Trigonal NaWBr6 from first principles

This crystal was derived from RbWBr6 (R-3m) by replacing Rb by Na.

Our DFT code relaxed the cell in r2SCAN, with our DFT code's soft PAW datasets, plane waves to 500 eV, Gaussian smearing of 0.1 eV. A copy was also relaxed with the hybrid HSE06 (our DFT code), PBEsol (our DFT code) and the machine-learned potential PET-OMat-S.

Computing times, on virtual CPUs of a shared AMD EPYC server
Method | k-points | One run
r2SCAN (our DFT code) | 6×6×6 | 44 s on 1 CPU
PBEsol (our DFT code) | 6×6×6 | 37 s on 1 CPU
TPSS (VASP) | 6×6×6 | not given
TM (VASP) | 6×6×6 | not given
HISS (our DFT code) | 5×5×5 | 36 s on 6 CPUs
HSE06 (our DFT code) | 5×5×5 | 45 s on 6 CPUs
PET-OMat-S | n/a | under 1 s on 1 CPU
One run is the wall time to compute the 8-atom cell from scratch, at fixed geometry with those k-points, plus any analysis of its bands, orbitals and charges, which differs between methods.

The cell's proportions changed by 51% as it relaxed. The formation energy's elemental references include the Br2 molecule. HSE06 tends to make a metal's bands too wide and its moments too large, so a GGA is often nearer to measurement. The density of states is a broadened average over interpolated bands, and can be 20% or more from the value at the Fermi level itself.

Trigonal, R-3m (No. 166, hexagonal axes), with a = 12.378 Å, c = 7.200 Å
Br 18h (0.1904, 0.0952, 0.301)
Na 3a (0, 0, 0)
W 3b (0, 0, 1/2)

Method | Formation energy (eV/atom) | Volume per atom (Å³) | Density of states at E_F (states/eV per atom) | Highest phonon at Γ (cm⁻¹)
r2SCAN | −0.928 | 39.81 | 1.48 | 230
HSE06 | −0.791 | 44.70 | 0.57 | 231
PBEsol | −0.827 | 38.72 | 1.51 | 229
PET-OMat-S | −0.878 | 48.34 | n/a | 223

It has no band gap in r2SCAN, and the states at the Fermi level are mainly W d and Br p. It has none in HISS or HSE06 either.

At 0 K, r2SCAN finds a vibration that is very soft or unstable.